Relaxed structures from a DFT study of interstitial B in Si2ON2 (Cmc21)

They can include metastable forms and reference structures, such as a clean host or a free molecule. Learned potentials proposed many of the starting structures, and made any amorphous part.

A periodic cell (BN32O16Si32, charge +1), relaxed in r2SCAN:
81
Lattice="8.8846 -5.5009 0 -8.8846 -5.5009 0 0 -5.5009 -9.712" pbc="T T T"
Si 2.807 -12.852 -9.673
Si -7.312 -10.162 -9.704
Si 1.498 -10.118 -9.673
Si 2.883 -7.417 -9.662
O -0.015 -15.437 -9.456
O 4.405 -12.549 -9.466
O -4.421 -12.653 -9.392
O -0.088 -9.787 -9.433
N -2.707 -9.006 -9.203
N -1.88 -11.787 -9.087
N 6.368 -9.026 -8.975
N -1.947 -6.298 -8.981
N 2.372 -14.351 -8.937
N -6.877 -11.638 -8.919
N 1.893 -11.613 -8.891
N 2.429 -8.897 -8.892
Si -3.178 -9.159 -7.606
Si -1.615 -11.906 -7.405
Si 5.991 -9.169 -7.302
Si -6.234 -9.006 -7.272
Si -1.505 -6.442 -7.337
Si 1.617 -6.321 -7.259
Si 1.508 -11.732 -7.214
Si 2.858 -9.048 -7.229
O -4.643 -9.294 -7.064
O 0.051 -6.751 -7.063
O -0.071 -11.994 -6.977
N -2.163 -10.333 -6.951
O 4.419 -9.464 -7.036
N -2.47 -13.139 -6.583
N -2.253 -7.94 -6.563
N -1.992 -4.972 -6.557
N 2.347 -13.027 -6.478
N -7.035 -10.295 -6.501
N 2.584 -7.513 -6.488
N 1.891 -10.239 -6.419
B -1.463 -9.305 -6.291
Si -6.004 -7.448 -4.851
Si 6.116 -7.39 -4.891
O -4.387 -7.242 -4.871
Si -1.602 -4.746 -4.881
Si -2.824 -7.566 -4.849
Si 2.998 -7.351 -4.819
Si 1.545 -4.674 -4.814
Si 1.754 -10.131 -4.702
Si -1.206 -10.049 -4.56
O 4.568 -6.952 -4.626
O -0.041 -4.411 -4.59
N -1.735 -11.683 -4.171
N 6.372 -8.96 -4.17
N -6.422 -8.922 -4.063
N 2.712 -8.872 -4.06
N -1.952 -6.275 -4.148
N 1.993 -6.163 -4.067
N 2.15 -11.659 -4.024
O 0.293 -9.854 -3.997
N -2.461 -8.999 -3.996
Si -1.58 -6.413 -2.462
Si 7.407 -6.364 -2.466
Si -2.839 -3.603 -2.487
Si -2.92 -9.16 -2.369
Si 2.942 -9.032 -2.362
Si -7.225 -6.309 -2.384
Si 1.555 -6.327 -2.41
Si 2.834 -3.59 -2.384
O 0.085 -12.162 -2.15
O -0.008 -6.74 -2.224
O 4.396 -3.993 -2.151
O 4.5 -9.385 -2.095
N 6.413 -7.573 -1.772
N -1.908 -4.867 -1.773
N -1.946 -10.392 -1.67
N -2.547 -7.625 -1.692
N 2.013 -10.294 -1.635
N -6.34 -7.571 -1.622
N 2.502 -7.528 -1.635
N 1.858 -4.8 -1.636
Si -1.61 -4.729 -0.094
Si -2.938 -1.923 -0.133
Si -2.879 -7.509 -0.026
Si 7.31 -4.758 -0.003

A periodic cell (BN32O16Si32, atomic moments summing to 0.7 μB), relaxed in r2SCAN:
81
Lattice="8.8846 -5.5009 0 -8.8846 -5.5009 0 0 -5.5009 -9.712" pbc="T T T"
Si -2.862 -12.971 -9.681
Si 2.855 -12.968 -9.681
Si -7.311 -10.222 -9.699
Si -1.567 -10.216 -9.676
Si 1.56 -10.213 -9.675
Si 7.303 -10.225 -9.7
Si -2.884 -7.467 -9.69
Si 2.878 -7.464 -9.689
O -0.004 -15.425 -9.479
O -4.434 -12.653 -9.436
O 4.428 -12.655 -9.437
O -0.004 -9.877 -9.388
N -2.471 -14.476 -8.932
N 2.461 -14.472 -8.931
N -6.912 -11.718 -8.935
N -1.94 -11.729 -8.93
N 1.936 -11.725 -8.929
N 6.906 -11.721 -8.935
N -2.511 -8.978 -8.936
N 2.503 -8.974 -8.935
Si -1.584 -11.864 -7.256
Si 1.578 -11.861 -7.256
Si -6.068 -9.132 -7.26
Si -2.923 -9.112 -7.275
Si 2.914 -9.108 -7.274
Si 6.06 -9.134 -7.261
Si -1.58 -6.393 -7.267
Si 1.571 -6.39 -7.267
O -0.004 -6.714 -7.12
O -0.003 -12.085 -6.991
O -4.492 -9.424 -7.033
O 4.483 -9.421 -7.031
N -2.433 -13.144 -6.497
N 2.429 -13.14 -6.497
N -2.067 -10.389 -6.505
N 2.058 -10.386 -6.504
N -2.522 -7.619 -6.501
N 2.514 -7.616 -6.501
N -1.931 -4.886 -6.495
N 1.921 -4.883 -6.494
Si -1.783 -10.212 -4.823
Si 1.777 -10.208 -4.822
Si -6.054 -7.487 -4.837
Si -2.938 -7.454 -4.833
Si 2.932 -7.45 -4.833
Si 6.047 -7.489 -4.837
Si -1.584 -4.751 -4.816
Si 1.574 -4.748 -4.815
B -0.004 -9.303 -4.679
O -0.003 -8.07 -4.737
O -4.504 -7.071 -4.643
O 4.498 -7.066 -4.649
O -0.005 -4.463 -4.548
N -1.933 -11.742 -4.069
N 1.929 -11.738 -4.069
N -6.4 -8.986 -4.063
N -2.749 -9.001 -4.072
N 2.744 -8.997 -4.07
N 6.388 -8.99 -4.064
N -2.026 -6.227 -4.047
N 2.019 -6.224 -4.046
Si -2.953 -9.12 -2.374
Si 2.945 -9.117 -2.373
Si -7.314 -6.358 -2.396
Si -1.576 -6.387 -2.4
Si 1.568 -6.384 -2.4
Si 7.307 -6.361 -2.395
Si -2.836 -3.629 -2.381
Si 2.827 -3.627 -2.381
O -0.004 -6.718 -2.161
O -0.003 -12.159 -2.139
O -4.39 -3.957 -2.038
O 4.381 -3.958 -2.042
N -1.974 -10.351 -1.662
N 1.965 -10.348 -1.662
N -6.404 -7.605 -1.644
N -2.513 -7.619 -1.643
N 2.507 -7.614 -1.643
N 6.399 -7.61 -1.644
N -1.902 -4.866 -1.64
N 1.893 -4.863 -1.639

A periodic cell (BN32O16Si32, charge +3), relaxed in r2SCAN:
81
Lattice="8.8846 -5.5009 0 -8.8846 -5.5009 0 0 -5.5009 -9.712" pbc="T T T"
Si -2.883 -7.434 -9.694
Si 2.891 -7.432 -9.695
O 0.004 -15.361 -9.582
O -4.432 -12.578 -9.484
O 4.441 -12.579 -9.48
O 0.004 -9.814 -9.436
N -2.496 -14.44 -8.978
N 2.503 -14.438 -8.978
N -6.958 -11.7 -8.98
N -1.912 -11.692 -8.973
N 1.922 -11.69 -8.973
N 6.968 -11.703 -8.981
N -2.522 -8.951 -8.978
N 2.531 -8.948 -8.977
Si -1.56 -11.834 -7.316
Si 1.568 -11.832 -7.316
Si -6.043 -9.114 -7.31
Si -2.927 -9.071 -7.321
Si 2.935 -9.07 -7.32
Si 6.05 -9.116 -7.31
Si -1.555 -6.367 -7.297
Si 1.566 -6.365 -7.296
O 0.004 -12.083 -6.952
O -4.476 -9.43 -7.024
O 4.483 -9.431 -7.022
O 0.005 -6.755 -7.033
N -2.452 -13.097 -6.563
N 2.461 -13.094 -6.563
N -6.977 -10.343 -6.554
N -1.967 -10.308 -6.559
N 1.973 -10.306 -6.558
N 6.986 -10.345 -6.555
N -2.559 -7.568 -6.544
N 2.57 -7.566 -6.544
Si -1.702 -10.112 -4.927
Si 1.709 -10.113 -4.925
Si -6.064 -7.512 -4.918
Si 6.075 -7.515 -4.917
Si -2.96 -7.382 -4.882
Si 2.971 -7.382 -4.881
Si -1.553 -4.726 -4.88
Si 1.565 -4.723 -4.879
O -4.548 -7.038 -4.585
O 4.56 -7.042 -4.582
O 0.006 -4.415 -4.573
O 0.003 -10.175 -4.488
N -1.664 -11.764 -4.179
N 1.678 -11.764 -4.179
N -6.423 -8.959 -4.115
N 6.435 -8.962 -4.115
N -2.562 -8.93 -4.114
N 2.569 -8.928 -4.114
N -1.992 -6.204 -4.112
N 2.006 -6.201 -4.112
B -0.003 -11.583 -3.994
O 0.003 -11.941 -2.569
Si -2.922 -9.045 -2.417
Si 2.93 -9.045 -2.417
Si -1.56 -6.352 -2.449
Si -7.157 -6.305 -2.377
Si 1.571 -6.35 -2.449
Si 7.163 -6.307 -2.373
Si -2.826 -3.63 -2.445
Si 2.834 -3.627 -2.445
O 0.006 -6.73 -2.27
O -4.477 -9.407 -2.199
O 4.485 -9.413 -2.203
N -2.005 -10.315 -1.687
N 2.011 -10.314 -1.688
N -6.41 -7.602 -1.673
N -2.506 -7.567 -1.682
N 2.519 -7.565 -1.682
N 6.415 -7.604 -1.673
N -1.892 -4.836 -1.687
N 1.901 -4.834 -1.686
Si -2.861 -7.418 -0.006
Si 2.87 -7.417 -0.005
Si -7.299 -4.673 0
Si -1.553 -4.674 -0.007
Si 1.562 -4.672 -0.007
Si 7.307 -4.674 0.001

A periodic cell (BN64O32Si64, charge +3), relaxed in r2SCAN:
161
Lattice="-8.8846 0 9.712 8.8846 0 9.712 -8.8846 11.0019 0" pbc="T T T"
N -2.178 2.204 0.847
N -6.372 7.589 0.761
Si -1.759 4.605 2.339
Si -5.968 7.42 2.428
Si -2.929 1.906 2.515
Si -7.307 10.17 2.45
O -4.389 7.062 2.667
O -8.886 9.862 2.678
N -1.926 0.702 3.182
N 1.93 0.705 3.177
N -2.646 3.442 3.214
N -6.909 6.194 3.184
N -6.348 8.945 3.17
Si -1.542 6.304 4.843
Si -7.315 6.351 4.847
Si -1.567 0.834 4.884
Si 1.573 0.836 4.867
Si -6.034 3.597 4.869
Si -2.923 3.592 4.916
Si -11.764 9.085 4.855
Si -5.996 9.085 4.854
O 0.002 1.191 5.097
O -8.883 6.702 5.081
O -4.423 9.406 5.094
O -4.476 3.939 5.199
N -6.399 2.08 5.612
N -2.545 2.056 5.604
N 2.524 2.063 5.615
N -6.986 4.83 5.605
N -1.915 4.8 5.597
N -2.492 7.539 5.581
N -6.374 7.578 5.603
N -10.807 10.313 5.593
N -6.942 10.323 5.595
Si -6.028 1.943 7.273
Si -2.893 1.911 7.291
Si 2.868 1.911 7.297
Si -7.324 4.696 7.279
Si -1.556 4.664 7.282
Si 1.578 4.684 7.295
Si -11.768 7.437 7.263
Si -6.003 7.436 7.271
Si -2.868 7.395 7.262
Si -1.58 10.142 7.257
Si -10.456 10.167 7.276
Si -7.317 10.17 7.271
O 0.013 4.342 7.524
O -4.438 7.082 7.526
O -8.886 9.836 7.527
O -4.471 1.594 7.559
O 4.449 1.585 7.55
O -8.884 4.328 7.584
N -1.961 0.672 8.022
N 1.933 0.678 8.03
N -2.493 3.425 8.024
N 2.509 3.435 8.03
N -6.382 3.455 8.031
N -10.808 6.205 8.002
N -6.956 6.208 8.032
N -1.926 6.178 8.029
N 1.942 6.198 8.039
N -11.405 8.942 8.023
N -6.366 8.948 8.027
N -2.509 8.922 8.022
N -7.008 0.73 8.064
Si 7.253 0.743 9.664
Si -1.597 0.818 9.695
Si 1.529 0.819 9.695
Si -7.197 0.866 9.741
Si 2.803 3.55 9.711
Si -5.929 3.593 9.662
Si -2.817 3.578 9.705
Si -1.545 6.326 9.702
Si 1.582 6.349 9.716
Si -10.478 6.38 9.671
Si -7.309 6.371 9.696
Si -2.885 9.04 9.691
Si -14.908 9.089 9.712
Si -11.78 9.11 9.695
Si -6.012 9.114 9.696
O -0.033 1.13 9.932
O 4.412 3.661 9.988
O -4.389 3.93 9.957
O -8.893 6.539 9.995
O 0.015 6.685 9.964
O -4.434 9.421 9.968
O -13.35 9.453 9.965
O -8.924 1.431 10.168
N -11.023 4.913 10.42
N -11.37 7.609 10.445
N -6.335 2.114 10.488
N -2.502 2.065 10.458
N 2.389 2.078 10.471
N -1.891 4.813 10.455
N 1.981 4.843 10.468
N -6.822 4.858 10.452
N -6.401 7.607 10.465
N -2.492 7.561 10.458
N -15.879 10.348 10.466
N -10.847 10.325 10.46
N -6.938 10.335 10.463
N -1.934 10.313 10.465
B -9.585 2.512 10.887
O -9.212 3.535 11.659
Si -2.832 1.921 12.133
Si 2.819 1.922 12.116
Si -1.531 4.676 12.131
Si 1.607 4.686 12.144
Si -6.818 4.763 12.102
Si -11.708 7.414 12.114
Si -2.865 7.416 12.131
Si -5.998 7.508 12.128
Si -10.449 10.166 12.121
Si -7.319 10.193 12.133
O 4.418 1.514 12.174
Si -5.962 1.897 12.163
Si -1.574 10.16 12.166
O -4.407 1.591 12.41
O 0.038 4.357 12.399
O -4.449 7.1 12.375
O -8.879 9.838 12.364
N -10.716 6.121 12.84
N -1.925 0.67 12.886
N 1.931 0.691 12.908
N -6.331 3.426 12.933
N -2.471 3.435 12.88
N 2.548 3.438 12.894
N -6.919 6.212 12.899
N -1.936 6.185 12.88
N -11.345 8.904 12.889
N -2.523 8.941 12.883
N -6.381 8.972 12.909
Si -2.833 3.587 14.549
Si -1.566 0.817 14.554
Si 1.558 0.84 14.575
Si -5.971 3.58 14.638
Si -7.286 6.342 14.602
Si -1.562 6.346 14.551
Si -11.744 9.06 14.551
Si -6.012 9.112 14.587
O -0.008 1.163 14.836
O -4.405 3.924 14.822
O -8.86 6.651 14.79
O -4.442 9.444 14.822
N -2.498 2.064 15.302
N -6.921 4.826 15.329
N -1.9 4.821 15.302
N -6.369 7.59 15.327
N -2.52 7.568 15.301
N -10.82 10.308 15.312
N -6.953 10.34 15.347
Si -2.886 1.934 16.953
Si -1.549 4.695 16.969
Si -6.011 7.437 17.006
Si -7.331 10.186 17.012
O -4.445 7.097 17.258
O -8.901 9.874 17.289
N -1.939 0.691 17.74
N -2.505 3.441 17.72
N -6.394 8.956 17.755
Si -2.935 3.662 19.337

A periodic cell (BN64O32Si64, charge +1), relaxed in r2SCAN:
161
Lattice="-8.8846 0 9.712 8.8846 0 9.712 -8.8846 11.0019 0" pbc="T T T"
N -6.39 7.591 0.758
Si -3.101 1.858 2.1
Si -6.01 7.436 2.424
Si -7.294 10.204 2.468
N -2.028 0.709 2.717
O -4.441 7.083 2.668
O -8.882 9.914 2.687
N -2.246 3.093 3.176
N -1.989 6.032 3.159
N -6.931 6.199 3.183
N -6.368 8.948 3.191
N 1.904 0.725 3.258
B -1.432 1.724 3.466
Si -6.007 3.573 4.837
Si -1.558 6.253 4.829
Si -11.672 9.143 4.837
Si -2.826 3.483 4.894
O -4.39 3.842 4.898
Si -7.275 6.335 4.861
Si -5.952 9.057 4.86
Si 1.722 0.836 4.977
O -8.845 6.662 5.097
O -4.377 9.365 5.06
Si -1.243 0.988 5.213
N -6.363 2.075 5.622
N 2.698 2.082 5.621
N -1.905 4.741 5.596
N -6.866 4.832 5.624
N -2.49 7.491 5.568
N -6.346 7.562 5.617
N -6.825 10.299 5.643
N -10.691 10.367 5.595
O 0.28 1.156 5.712
N -2.486 2.054 5.76
Si -2.858 7.37 7.242
Si -6.03 1.919 7.309
Si 2.949 1.936 7.316
Si -1.551 4.626 7.296
Si -7.271 4.679 7.292
Si 1.595 4.679 7.281
Si -11.725 7.421 7.252
Si -5.988 7.416 7.292
Si -10.404 10.147 7.301
Si -7.257 10.171 7.301
Si -2.904 1.895 7.4
O -8.843 4.337 7.505
O 0.026 4.324 7.528
O -4.423 7.046 7.522
O -4.471 1.564 7.609
O 4.508 1.595 7.602
O -8.83 9.838 7.57
N 2.015 0.682 8.048
N 2.533 3.449 8.036
N -1.922 6.15 8.014
N -10.795 6.171 8.008
N -6.932 6.19 8.049
N 1.954 6.198 8.034
N -11.358 8.917 8.031
N -2.502 8.896 7.96
N -1.935 0.645 8.067
N -6.983 0.69 8.052
N -6.362 3.435 8.059
N -2.498 3.42 8.084
N -6.339 8.925 8.05
Si 7.322 0.792 9.61
Si -2.862 9.034 9.629
Si -7.333 0.846 9.732
Si -1.556 0.788 9.736
Si 1.587 0.827 9.697
Si -5.999 3.575 9.735
Si 2.854 3.614 9.709
Si -10.435 6.294 9.684
Si -7.29 6.336 9.723
Si -1.566 6.312 9.691
Si 1.571 6.356 9.704
Si -11.742 9.044 9.707
Si -14.887 9.101 9.729
Si -5.986 9.088 9.719
Si -2.857 3.563 9.751
O 4.439 3.952 9.944
O -0.003 6.672 9.943
O -4.408 9.417 9.945
O 0.013 1.119 9.956
O -8.914 1.195 9.975
O -4.429 3.873 10.006
O -8.874 6.617 9.977
O -13.307 9.393 9.974
N 6.243 2.034 10.217
N -1.861 10.242 10.316
N -10.799 4.742 10.428
N -11.389 7.506 10.442
N -2.51 7.548 10.431
N -2.49 2.034 10.472
N -6.41 2.079 10.501
N 2.453 2.109 10.455
N -6.905 4.832 10.478
N -1.927 4.812 10.464
N 1.938 4.849 10.468
N -6.377 7.586 10.478
N -15.817 10.348 10.498
N -10.801 10.269 10.465
N -6.899 10.337 10.477
Si -1.546 10.111 11.998
Si -2.865 1.888 12.142
Si 2.727 1.954 12.128
Si -10.373 4.585 12.083
Si -1.577 4.679 12.134
Si 1.549 4.709 12.136
Si -11.749 7.349 12.115
Si -5.994 7.442 12.147
Si -2.865 7.432 12.115
Si -10.427 10.119 12.131
Si -7.296 10.167 12.142
Si -6.007 1.93 12.172
Si -7.242 4.683 12.151
O 4.319 1.644 12.341
O -4.441 1.552 12.391
O -8.818 4.296 12.378
O -0.01 4.37 12.387
O -4.426 7.104 12.385
O -8.855 9.795 12.374
N -2.483 8.963 12.85
N -1.924 0.637 12.874
N 1.891 0.689 12.903
N -2.491 3.417 12.869
N 2.433 3.447 12.898
N -6.318 3.454 12.915
N -6.919 6.2 12.898
N -1.929 6.204 12.871
N -11.319 8.841 12.87
N -6.335 8.958 12.903
Si -1.556 0.796 14.543
Si -2.831 3.586 14.543
Si -1.532 6.352 14.537
Si -11.701 9.015 14.532
Si 1.575 0.831 14.589
Si -5.928 3.612 14.585
Si -7.284 6.337 14.572
Si -5.953 9.101 14.577
O 0.005 1.15 14.844
O -4.374 4.008 14.814
O -8.877 6.611 14.766
O -4.373 9.44 14.811
N -2.507 2.045 15.268
N -6.909 4.824 15.325
N -1.87 4.824 15.265
N -6.364 7.59 15.324
N -2.441 7.609 15.297
N -10.777 10.265 15.269
N -6.894 10.335 15.334
Si -2.83 1.913 16.944
Si -1.517 4.685 16.932
Si -10.42 10.126 16.939
Si -5.988 7.435 16.999
Si -7.295 10.167 17.001
O -4.412 7.092 17.214
O -8.858 9.784 17.218
N -1.874 0.663 17.65
N -2.483 3.459 17.643
N -6.35 8.949 17.763
Si -2.901 3.605 19.285

A periodic cell (BN64O32Si64, charge -1), relaxed in r2SCAN:
161
Lattice="-8.8846 0 9.712 8.8846 0 9.712 -8.8846 11.0019 0" pbc="T T T"
N -6.4 7.567 0.746
Si -2.943 1.901 2.434
Si -1.727 4.618 2.446
Si -6.031 7.426 2.42
Si -7.307 10.189 2.436
O -4.461 7.101 2.643
O -8.883 9.864 2.68
N -1.954 0.691 3.185
N 1.956 0.694 3.184
N -2.833 3.454 3.155
N -6.949 6.178 3.179
N -6.389 8.931 3.18
O 0.011 2.864 3.785
Si -1.586 6.303 4.829
Si -1.551 0.848 4.854
Si 1.55 0.853 4.852
Si -6.035 3.57 4.874
Si -2.941 3.563 4.857
Si -7.318 6.328 4.854
Si -5.999 9.078 4.851
O -8.884 6.684 5.099
O -4.422 9.377 5.099
O -4.491 3.895 5.244
O 0 0.904 5.309
N -6.397 2.052 5.61
N -2.51 2.065 5.605
N 2.51 2.069 5.604
N -6.984 4.809 5.606
N -1.994 4.811 5.592
N -6.374 7.559 5.6
N -2.474 7.563 5.61
N -10.88 10.324 5.601
N -6.887 10.328 5.6
Si -6.011 1.916 7.281
Si -2.864 1.911 7.274
Si 2.867 1.914 7.273
Si -7.317 4.671 7.29
Si -1.577 4.662 7.252
Si 1.581 4.664 7.251
Si -11.756 7.419 7.277
Si -6.012 7.422 7.277
Si -2.862 7.415 7.277
Si -10.457 10.167 7.254
Si -7.309 10.171 7.253
Si -1.57 10.17 7.289
O -4.439 1.592 7.529
O 4.441 1.591 7.528
O 0.002 4.357 7.472
O -4.437 7.095 7.521
O -8.883 9.825 7.5
O -8.883 4.336 7.56
N -6.936 0.679 8.043
N -1.944 0.667 8.029
N 1.946 0.671 8.029
N -6.378 3.428 8.029
N -2.47 3.414 8.031
N 2.476 3.418 8.03
N -10.825 6.182 8.032
N -6.943 6.186 8.031
N -1.945 6.167 8.031
N 1.947 6.17 8.031
N -11.382 8.929 8.027
N -6.383 8.933 8.026
N -2.491 8.924 8.039
Si -7.307 0.838 9.72
Si -1.568 0.812 9.697
Si 1.571 0.815 9.696
Si 7.31 0.835 9.721
Si -5.981 3.572 9.699
Si -2.833 3.56 9.702
Si 2.838 3.563 9.701
Si 5.985 3.569 9.7
Si -10.468 6.313 9.718
Si -7.298 6.316 9.717
Si -1.57 6.316 9.702
Si 1.572 6.319 9.702
Si -14.906 9.079 9.712
Si -11.754 9.075 9.697
Si -6.011 9.078 9.697
Si -2.86 9.076 9.713
O 0.001 1.128 9.938
O -4.403 3.865 9.927
O 4.408 3.866 9.928
O 0.001 6.647 9.939
O -13.329 9.395 9.948
O -4.436 9.395 9.947
O -8.884 1.162 9.95
O -8.883 6.587 9.964
N -6.369 2.071 10.473
N -2.459 2.063 10.466
N 2.461 2.067 10.466
N 6.37 2.067 10.474
N -10.925 4.835 10.456
N -6.837 4.84 10.454
N -1.928 4.809 10.468
N 1.932 4.812 10.468
N -11.378 7.576 10.459
N -6.389 7.58 10.459
N -2.483 7.564 10.459
N -15.824 10.325 10.47
N -10.833 10.315 10.46
N -6.932 10.318 10.46
N -1.941 10.322 10.47
Si -5.94 1.904 12.145
Si -2.843 1.895 12.134
Si 2.845 1.898 12.134
Si -1.572 4.657 12.144
Si 1.575 4.66 12.144
Si -11.774 7.433 12.128
Si -5.993 7.436 12.128
Si -2.851 7.423 12.132
Si -10.449 10.163 12.13
Si -7.317 10.166 12.13
Si -1.574 10.186 12.148
Si -7.154 4.622 12.156
O -4.387 1.438 12.324
O 4.388 1.438 12.325
O 0.002 4.319 12.395
O -4.422 7.101 12.356
O -8.883 9.798 12.364
B -8.881 3.872 12.681
N -1.889 0.677 12.893
N 1.89 0.681 12.892
N -2.518 3.42 12.899
N 2.523 3.424 12.898
N -6.046 3.459 12.866
N -10.891 6.185 12.887
N -6.876 6.189 12.887
N -1.934 6.175 12.891
N -11.389 8.938 12.885
N -6.377 8.942 12.885
N -2.491 8.929 12.892
Si -7.296 6.306 14.541
Si -1.559 0.812 14.572
Si 1.562 0.815 14.572
Si -5.941 3.566 14.568
Si -2.847 3.567 14.586
Si -1.564 6.325 14.566
Si -11.737 9.064 14.563
Si -6.029 9.067 14.563
Si -2.883 9.074 14.564
O 0.001 1.148 14.848
O -8.884 6.588 14.772
O -4.459 9.377 14.811
O -4.39 3.894 14.955
N -2.486 2.049 15.324
N -6.886 4.815 15.304
N -1.898 4.806 15.318
N -6.41 7.566 15.323
N -2.509 7.555 15.313
N -10.818 10.306 15.324
N -6.948 10.309 15.324
Si -2.872 1.912 16.994
Si -1.565 4.668 17.003
Si -6.02 7.418 16.989
Si -7.312 10.172 17.001
O -4.446 7.095 17.233
O -8.883 9.848 17.251
N -2.502 3.424 17.742
N -1.947 0.675 17.756
N -6.389 8.928 17.75

A periodic cell (BN64O32Si64, charge -3), relaxed in r2SCAN:
161
Lattice="-8.8846 0 9.712 8.8846 0 9.712 -8.8846 11.0019 0" pbc="T T T"
N -6.337 7.489 0.746
Si -10.119 10.55 2.191
Si -2.941 1.975 2.427
Si -6.016 7.393 2.432
Si -7.288 10.136 2.41
Si -1.655 4.745 2.452
O -4.44 7.096 2.649
O -8.816 9.72 2.801
N 2.104 0.571 3.209
N -2.002 0.775 3.198
N -2.6 3.507 3.176
N -6.931 6.151 3.2
N -6.364 8.878 3.197
Si -11.708 9.157 4.749
Si 1.609 0.791 4.831
Si -1.569 0.868 4.825
Si -1.548 6.372 4.848
Si -6.032 3.546 4.882
Si -2.888 3.616 4.86
Si -7.31 6.296 4.876
Si -6.022 9.04 4.865
O 0.03 1.133 5.022
O -4.466 3.894 5.145
O -8.877 6.625 5.124
O -4.454 9.392 5.128
N -6.38 2.025 5.619
N -2.45 2.127 5.619
N 2.486 2.059 5.6
N -6.957 4.785 5.636
N -1.972 4.868 5.605
N -6.384 7.529 5.638
N -2.484 7.609 5.606
N -6.938 10.286 5.626
N -10.834 10.383 5.611
Si 1.559 4.662 7.25
Si -11.737 7.47 7.25
Si -6.01 1.856 7.3
Si 2.85 1.919 7.265
Si -2.852 1.956 7.276
Si -7.316 4.626 7.32
Si -1.583 4.712 7.269
Si -6.032 7.373 7.321
Si -2.877 7.458 7.27
Si -7.307 10.149 7.292
Si -10.455 10.215 7.262
Si -1.592 10.224 7.299
O -4.414 1.585 7.503
O 4.428 1.636 7.501
O -8.911 4.336 7.504
O -0.019 4.366 7.522
O -4.442 7.088 7.522
O -8.889 9.873 7.529
N -1.918 0.723 8.039
N 1.965 0.655 8.045
N -6.373 3.371 8.03
N 2.44 3.404 8.038
N -2.504 3.47 8.035
N 1.972 6.146 8.033
N -10.81 6.227 8.031
N -1.936 6.222 8.024
N -11.361 8.968 8.027
N -2.545 8.971 8.006
N -6.905 0.619 8.076
N -6.921 6.116 8.097
N -6.429 8.884 8.055
Si 1.59 0.8 9.717
Si -1.559 0.867 9.709
Si 7.293 0.929 9.74
Si -5.969 3.507 9.705
Si -2.865 3.634 9.708
Si 2.826 3.571 9.703
Si 5.932 3.621 9.71
Si -10.446 6.343 9.715
Si 1.577 6.298 9.697
Si -1.567 6.378 9.697
Si -14.85 8.998 9.698
Si -6.046 9.008 9.732
Si -11.707 9.099 9.699
Si -2.903 9.104 9.693
Si -7.276 0.762 9.819
Si -7.304 6.213 9.807
O -4.43 4.014 9.922
O 4.366 4.04 9.906
O 0.017 6.684 9.928
O -13.283 9.361 9.924
O -4.486 9.392 9.927
O 0.019 1.174 9.957
O -8.874 6.623 9.973
N -6.096 1.952 10.435
N 6.13 2.095 10.438
N -7.075 4.618 10.423
N -2.484 7.605 10.433
N -1.987 10.343 10.356
N 2.514 2.05 10.475
N -2.488 2.115 10.463
N 1.871 4.779 10.47
N -10.879 4.851 10.474
N -1.914 4.858 10.451
N -6.356 7.491 10.481
N -11.34 7.607 10.473
N -15.733 10.198 10.471
N -6.972 10.28 10.466
N -10.817 10.361 10.468
B -8.888 1.261 10.742
O -8.725 2.587 11.366
Si -7.807 3.843 11.825
Si -5.915 1.833 12.144
Si -2.809 1.977 12.149
Si -1.573 4.749 12.134
Si -11.768 7.481 12.138
Si -2.799 7.582 12.136
Si -10.444 10.208 12.145
Si 2.838 1.909 12.164
Si 1.553 4.657 12.153
Si -5.974 7.37 12.185
Si -7.307 10.143 12.152
O -0.017 4.36 12.405
O -4.358 7.199 12.367
O -8.89 9.816 12.392
O -4.346 1.622 12.5
O 4.39 1.608 12.483
O -8.976 4.672 12.579
N -2.403 9.079 12.827
N -1.863 0.739 12.886
N 1.888 0.676 12.894
N -6.513 3.285 12.855
N 2.465 3.418 12.917
N -2.484 3.498 12.88
N -6.838 6.187 12.901
N -10.901 6.252 12.918
N -1.901 6.262 12.871
N -11.423 9 12.89
N -6.338 8.957 12.882
Si -6.097 3.576 14.486
Si -2.915 3.628 14.54
Si -7.285 6.311 14.463
Si 1.568 0.792 14.584
Si -1.568 0.87 14.581
Si -1.577 6.38 14.551
Si -11.761 9.114 14.577
Si -5.983 9.056 14.559
O -4.504 3.9 14.698
O -8.867 6.669 14.818
O -4.413 9.417 14.8
O 0.006 1.163 14.856
N -2.508 2.126 15.301
N -6.976 4.799 15.303
N -2.004 4.875 15.315
N -6.38 7.557 15.322
N -2.463 7.643 15.298
N -6.939 10.289 15.331
N -10.843 10.364 15.318
Si -2.881 1.966 16.983
Si -1.596 4.707 16.986
Si -6.006 7.396 16.967
Si -7.313 10.144 17.015
O -4.418 7.111 17.224
O -8.903 9.852 17.228
N -1.96 0.741 17.715
N -2.548 3.489 17.744
N -6.389 8.882 17.752
